Relaxed structures: H2Cd2O2BrCl

Films of H2Cd2O2BrCl with (11-20) faces were cut to different thicknesses. Each has the bulk's composition, and bare surfaces. The in-plane lattice was held at the bulk's, and all atoms relaxed.

H2Cd2O2BrCl (P3m1), relaxed in PBEsol:
{"group": "P3m1", "cell": {"a": 3.697, "c": 10.398}, "sites": [["Br", "1b", "1/3", "2/3", 0.1587], ["Cd", "1b", "1/3", "2/3", 0.496], ["Cd", "1c", "2/3", "1/3", 0.982], ["Cl", "1c", "2/3", "1/3", 0.6563], ["H", "1a", 0, 0, 0.3266], ["H", "1a", 0, 0, 0.8119], ["O", "1a", 0, 0, 0.4212], ["O", "1a", 0, 0, 0.9064]]}

The (11-20) surface of H2Cd2O2BrCl (P3m1), 3.7 Å film, relaxed in PBEsol:
16
Lattice="10.3975 0 0 0 6.4033 0 0 0 14.8485" pbc="T T F"
Br 8.796 0.621 6.108
O 6.079 2.688 6.334
Cl 3.607 5.764 6.322
H 7.054 2.635 6.381
O 0.947 3.731 6.351
H 1.919 3.78 6.435
Cd 5.228 1.013 7.298
Cd 0.067 5.382 7.338
Cd 0.067 2.18 7.511
Cd 5.228 4.215 7.551
H 1.919 0.579 8.414
O 0.947 0.529 8.498
Cl 3.607 2.562 8.527
H 7.054 5.836 8.468
O 6.079 5.89 8.514
Br 8.796 3.822 8.74

The (11-20) surface of H2Cd2O2BrCl (P3m1), 5.5 Å film, relaxed in PBEsol:
24
Lattice="10.3975 0 0 0 6.4033 0 0 0 16.6969" pbc="T T F"
Br 8.239 0.382 5.324
Cl 4.034 5.269 6.22
H 1.986 4.463 6.386
H 6.956 2.827 6.513
Cd 5.657 0.627 6.574
O 1.082 4.145 6.608
O 6.005 2.675 6.663
Cd 10.031 5.659 6.661
H 1.427 0.275 8.348
O 0.491 0.579 8.348
Cl 3.424 1.896 8.348
Cd 1.05 2.817 8.348
Br 8.776 3.809 8.348
Cd 5.183 3.878 8.348
H 7.255 5.642 8.348
O 6.298 5.852 8.348
O 6.005 2.675 10.034
Cd 10.031 5.659 10.036
Cd 5.657 0.627 10.123
O 1.082 4.145 10.089
H 6.956 2.827 10.184
H 1.986 4.463 10.31
Cl 4.034 5.269 10.477
Br 8.239 0.382 11.373

The (11-20) surface of H2Cd2O2BrCl (P3m1), 7.4 Å film, relaxed in PBEsol:
32
Lattice="10.3975 0 0 0 6.4033 0 0 0 18.5454" pbc="T T F"
Br 9.241 1.215 5.895
Cl 3.939 5.239 6.139
H 7.024 2.486 6.541
O 6.055 2.623 6.524
O 1.019 3.787 6.554
H 1.982 3.961 6.586
Cd 10.347 5.56 6.813
Cd 5.04 0.839 6.866
Cd 0.298 2.386 8.059
Cd 5.344 4.003 8.067
Cl 3.381 2.179 8.333
Br 8.555 4.185 8.292
O 0.854 0.288 8.548
H 1.836 0.274 8.533
O 5.947 6.095 8.568
H 6.929 6.106 8.556
O 5.947 2.894 9.978
H 6.929 2.905 9.99
O 0.854 3.49 9.997
H 1.836 3.476 10.012
Cl 3.381 5.38 10.213
Br 8.555 0.983 10.254
Cd 5.344 0.801 10.479
Cd 0.298 5.588 10.486
Cd 10.347 2.359 11.732
Cd 5.04 4.041 11.679
O 1.019 0.585 11.991
H 1.982 0.759 11.96
H 7.024 5.687 12.004
O 6.055 5.825 12.021
Cl 3.939 2.037 12.406
Br 9.241 4.417 12.65

The (11-20) surface of H2Cd2O2BrCl (P3m1), 9.2 Å film, relaxed in PBEsol:
40
Lattice="10.3975 0 0 0 6.4033 0 0 0 20.3939" pbc="T T F"
Br 9.34 1.067 5.903
Cl 3.888 5.397 6.2
O 6.014 2.84 6.666
H 6.99 2.79 6.667
O 1.078 3.563 6.718
Cd 0.179 5.437 6.689
Cd 5.127 0.965 6.752
H 2.049 3.644 6.788
Br 8.597 4.223 8.201
Cd 0.223 2.224 8.251
Cd 5.261 4.164 8.28
Cl 3.419 2.157 8.367
O 0.916 0.118 8.523
O 6.007 6.261 8.493
H 1.889 0.077 8.646
H 6.985 6.293 8.572
Cd 5.089 1.012 10.197
Br 8.65 1.124 10.197
H 6.897 3.026 10.197
O 5.917 3.101 10.197
O 0.803 3.304 10.197
H 1.78 3.417 10.197
Cl 3.498 5.278 10.197
Cd 10.324 5.362 10.197
H 1.889 0.077 11.748
H 6.985 6.293 11.821
O 0.916 0.118 11.871
O 6.007 6.261 11.901
Cl 3.419 2.157 12.027
Cd 0.223 2.224 12.143
Cd 5.261 4.164 12.114
Br 8.597 4.223 12.193
Cd 5.127 0.965 13.642
H 2.049 3.644 13.605
O 6.014 2.84 13.728
H 6.99 2.79 13.727
O 1.078 3.563 13.675
Cd 0.179 5.437 13.704
Cl 3.888 5.397 14.193
Br 9.34 1.067 14.491
